Relaxed structures: LiCoF4

A uniaxial stress strained LiCoF4 along [100]. Positive strain is tensile. The atoms and the rest of the lattice relaxed, so that the only stress is the imposed one.

LiCoF4 (P21/c), -2% uniaxial strain along [100], spin-polarized, not the ground state, relaxed in PBE (VASP):
{"group": "P2_1/c", "cell": {"a": 5.395, "b": 4.816, "c": 5.592, "beta": 113.42}, "sites": [["Co", "2a", 0, 0, 0], ["F", "4e", 0.1428, 0.1914, 0.3497], ["F", "4e", 0.3306, 0.6728, 0.6207], ["Li", "2d", 0.5, 0, 0.5]]}

LiCoF4 (P21/c), -1% uniaxial strain along [100], spin-polarized, not the ground state, relaxed in PBE (VASP):
{"group": "P2_1/c", "cell": {"a": 5.45, "b": 4.795, "c": 5.606, "beta": 113.89}, "sites": [["Co", "2a", 0, 0, 0], ["F", "4e", 0.1443, 0.1943, 0.3489], ["F", "4e", 0.3278, 0.6756, 0.6228], ["Li", "2d", 0.5, 0, 0.5]]}

LiCoF4 (P21/c), +1% uniaxial strain along [100], spin-polarized, not the ground state, relaxed in PBE (VASP):
{"group": "P2_1/c", "cell": {"a": 5.56, "b": 4.755, "c": 5.633, "beta": 114.85}, "sites": [["Co", "2a", 0, 0, 0], ["F", "4e", 0.147, 0.1996, 0.3476], ["F", "4e", 0.3228, 0.6803, 0.6273], ["Li", "2d", 0.5, 0, 0.5]]}

LiCoF4 (P21/c), +2% uniaxial strain along [100], spin-polarized, not the ground state, relaxed in PBE (VASP):
{"group": "P2_1/c", "cell": {"a": 5.615, "b": 4.736, "c": 5.644, "beta": 115.3}, "sites": [["Co", "2a", 0, 0, 0], ["F", "4e", 0.1479, 0.2018, 0.3473], ["F", "4e", 0.3205, 0.6822, 0.6292], ["Li", "2d", 0.5, 0, 0.5]]}

LiCoF4 (P21/c), +2% uniaxial strain along [100], other dimensions held, spin-polarized, not the ground state, relaxed in PBE (VASP):
{"group": "P2_1/c", "cell": {"a": 5.615, "b": 4.776, "c": 5.637, "beta": 114.81}, "sites": [["Co", "2a", 0, 0, 0], ["F", "4e", 0.1465, 0.2004, 0.3472], ["F", "4e", 0.3201, 0.6791, 0.627], ["Li", "2d", 0.5, 0, 0.5]]}
